Relaxed structures: RhNiP

In RhNiP, every Rh atom was replaced by Co, Ir or Au. Each began in the structure of RhNiP, and the atoms and the lattice relaxed within its symmetry.

RhNiP (P4/nmm), relaxed in PBEsol (VASP):
{"group": "P4/nmm", "origin": 2, "cell": {"a": 3.464, "c": 5.841}, "sites": [["Ni", "2a", 0.25, 0.75, 0], ["P", "2c", 0.25, 0.25, 0.2483], ["Rh", "2c", 0.25, 0.25, 0.6323]]}

RhNiP (P4/nmm), relaxed in TM (VASP):
{"group": "P4/nmm", "origin": 2, "cell": {"a": 3.46, "c": 5.867}, "sites": [["Ni", "2a", 0.25, 0.75, 0], ["P", "2c", 0.25, 0.25, 0.2478], ["Rh", "2c", 0.25, 0.25, 0.6335]]}

RhNiP (P4/nmm), relaxed in LDA (SIESTA):
{"group": "P4/nmm", "origin": 2, "cell": {"a": 3.44, "c": 5.824}, "sites": [["Ni", "2a", 0.25, 0.75, 0], ["P", "2c", 0.25, 0.25, 0.2475], ["Rh", "2c", 0.25, 0.25, 0.6332]]}

CoNiP (P4/nmm), relaxed in PBEsol (VASP):
{"group": "P4/nmm", "origin": 2, "cell": {"a": 3.337, "c": 5.68}, "sites": [["Co", "2c", 0.25, 0.25, 0.6327], ["Ni", "2a", 0.25, 0.75, 0], ["P", "2c", 0.25, 0.25, 0.2635]]}

CoNiP (P4/nmm), relaxed in TM (VASP):
{"group": "P4/nmm", "origin": 2, "cell": {"a": 3.33, "c": 5.7}, "sites": [["Co", "2c", 0.25, 0.25, 0.6334], ["Ni", "2a", 0.25, 0.75, 0], ["P", "2c", 0.25, 0.25, 0.2638]]}

IrNiP (P4/nmm), unstable to distortion according to a learned potential, relaxed in r2SCAN (VASP):
{"group": "P4/nmm", "origin": 2, "cell": {"a": 3.53, "c": 5.812}, "sites": [["Ir", "2c", 0.25, 0.25, 0.6305], ["Ni", "2a", 0.25, 0.75, 0], ["P", "2c", 0.25, 0.25, 0.2448]]}

IrNiP (P4/nmm), unstable to distortion according to a learned potential, relaxed in TM (VASP):
{"group": "P4/nmm", "origin": 2, "cell": {"a": 3.492, "c": 5.845}, "sites": [["Ir", "2c", 0.25, 0.25, 0.6321], ["Ni", "2a", 0.25, 0.75, 0], ["P", "2c", 0.25, 0.25, 0.2466]]}

AuNiP (P4/nmm), unstable to distortion according to a learned potential, relaxed in PBEsol (VASP):
{"group": "P4/nmm", "origin": 2, "cell": {"a": 3.832, "c": 5.703}, "sites": [["Au", "2c", 0.25, 0.25, 0.6517], ["Ni", "2a", 0.25, 0.75, 0], ["P", "2c", 0.25, 0.25, 0.2256]]}

AuNiP (P4/nmm), unstable to distortion according to a learned potential, relaxed in TM (VASP):
{"group": "P4/nmm", "origin": 2, "cell": {"a": 3.81, "c": 5.739}, "sites": [["Au", "2c", 0.25, 0.25, 0.6506], ["Ni", "2a", 0.25, 0.75, 0], ["P", "2c", 0.25, 0.25, 0.2254]]}

AuNiP (P4/nmm), unstable to distortion according to a learned potential, relaxed in LDA (SIESTA):
{"group": "P4/nmm", "origin": 2, "cell": {"a": 3.784, "c": 5.692}, "sites": [["Au", "2c", 0.25, 0.25, 0.6469], ["Ni", "2a", 0.25, 0.75, 0], ["P", "2c", 0.25, 0.25, 0.2213]]}

AuNiP (P4/nmm), held on the lattice of RhNiP, relaxed in PBEsol (VASP):
{"group": "P4/nmm", "origin": 2, "cell": {"a": 3.464, "c": 5.841}, "sites": [["Au", "2c", 0.25, 0.25, 0.6484], ["Ni", "2a", 0.25, 0.75, 0], ["P", "2c", 0.25, 0.25, 0.2393]]}

AuNiP (P4/nmm), held on the lattice of RhNiP, relaxed in r2SCAN (VASP):
{"group": "P4/nmm", "origin": 2, "cell": {"a": 3.492, "c": 5.83}, "sites": [["Au", "2c", 0.25, 0.25, 0.6475], ["Ni", "2a", 0.25, 0.75, 0], ["P", "2c", 0.25, 0.25, 0.2364]]}

AuNiP (P4/nmm), held on the lattice of RhNiP, relaxed in TM (VASP):
{"group": "P4/nmm", "origin": 2, "cell": {"a": 3.46, "c": 5.867}, "sites": [["Au", "2c", 0.25, 0.25, 0.6474], ["Ni", "2a", 0.25, 0.75, 0], ["P", "2c", 0.25, 0.25, 0.2387]]}
